Relaxed structures: InGa2Al2N5

In InGa2Al2N5, every N atom was replaced by P, As or Sb. Each began in the structure of InGa2Al2N5, and the atoms and the lattice relaxed within its symmetry.

InGa2Al2N5 (R3m), relaxed in r2SCAN (VASP):
{"group": "R3m", "cell": {"a": 3.21, "c": 39.713}, "sites": [["Al", "3a", 0, 0, 0.5964], ["Al", "3a", 0, 0, 0.8016], ["Ga", "3a", 0, 0, 0.1991], ["Ga", "3a", 0, 0, 0.4043], ["In", "3a", 0, 0, 0], ["N", "3a", 0, 0, 0.0546], ["N", "3a", 0, 0, 0.2483], ["N", "3a", 0, 0, 0.4537], ["N", "3a", 0, 0, 0.6431], ["N", "3a", 0, 0, 0.8489]]}

InGa2Al2P5 (R3m), relaxed in PBEsol (VASP):
{"group": "R3m", "cell": {"a": 3.914, "c": 48.083}, "sites": [["Al", "3a", 0, 0, 0.5974], ["Al", "3a", 0, 0, 0.8008], ["Ga", "3a", 0, 0, 0.1992], ["Ga", "3a", 0, 0, 0.4025], ["In", "3a", 0, 0, 0.0006], ["P", "3a", 0, 0, 0.0533], ["P", "3a", 0, 0, 0.2483], ["P", "3a", 0, 0, 0.4516], ["P", "3a", 0, 0, 0.6463], ["P", "3a", 0, 0, 0.85]]}

InGa2Al2P5 (R3m), relaxed in r2SCAN (VASP):
{"group": "R3m", "cell": {"a": 3.921, "c": 48.195}, "sites": [["Al", "3a", 0, 0, 0.5974], ["Al", "3a", 0, 0, 0.8008], ["Ga", "3a", 0, 0, 0.1993], ["Ga", "3a", 0, 0, 0.4025], ["In", "3a", 0, 0, 0.0005], ["P", "3a", 0, 0, 0.0533], ["P", "3a", 0, 0, 0.2484], ["P", "3a", 0, 0, 0.4517], ["P", "3a", 0, 0, 0.6462], ["P", "3a", 0, 0, 0.8499]]}

InGa2Al2As5 (R3m), relaxed in PBEsol (VASP):
{"group": "R3m", "cell": {"a": 4.068, "c": 49.938}, "sites": [["Al", "3a", 0, 0, 0.5976], ["Al", "3a", 0, 0, 0.8007], ["As", "3a", 0, 0, 0.0531], ["As", "3a", 0, 0, 0.2485], ["As", "3a", 0, 0, 0.4516], ["As", "3a", 0, 0, 0.6465], ["As", "3a", 0, 0, 0.85], ["Ga", "3a", 0, 0, 0.1993], ["Ga", "3a", 0, 0, 0.4023], ["In", "3a", 0, 0, 0.0005]]}

InGa2Al2As5 (R3m), relaxed in r2SCAN (VASP):
{"group": "R3m", "cell": {"a": 4.07, "c": 49.994}, "sites": [["Al", "3a", 0, 0, 0.1993], ["Al", "3a", 0, 0, 0.4025], ["As", "3a", 0, 0, 0.1501], ["As", "3a", 0, 0, 0.3537], ["As", "3a", 0, 0, 0.5482], ["As", "3a", 0, 0, 0.7515], ["As", "3a", 0, 0, 0.9469], ["Ga", "3a", 0, 0, 0.5975], ["Ga", "3a", 0, 0, 0.8007], ["In", "3a", 0, 0, 0.9996]]}

InGa2Al2Sb5 (R3m), relaxed in PBEsol (VASP):
{"group": "R3m", "cell": {"a": 4.396, "c": 53.901}, "sites": [["Al", "3a", 0, 0, 0.1995], ["Al", "3a", 0, 0, 0.4021], ["Ga", "3a", 0, 0, 0.5982], ["Ga", "3a", 0, 0, 0.8007], ["In", "3a", 0, 0, 0.9994], ["Sb", "3a", 0, 0, 0.1499], ["Sb", "3a", 0, 0, 0.3527], ["Sb", "3a", 0, 0, 0.5489], ["Sb", "3a", 0, 0, 0.7515], ["Sb", "3a", 0, 0, 0.9473]]}

InGa2Al2Sb5 (R3m), relaxed in r2SCAN (VASP):
{"group": "R3m", "cell": {"a": 4.41, "c": 54.1}, "sites": [["Al", "3a", 0, 0, 0.1995], ["Al", "3a", 0, 0, 0.4021], ["Ga", "3a", 0, 0, 0.5981], ["Ga", "3a", 0, 0, 0.8007], ["In", "3a", 0, 0, 0.9995], ["Sb", "3a", 0, 0, 0.1499], ["Sb", "3a", 0, 0, 0.3528], ["Sb", "3a", 0, 0, 0.5488], ["Sb", "3a", 0, 0, 0.7514], ["Sb", "3a", 0, 0, 0.9473]]}
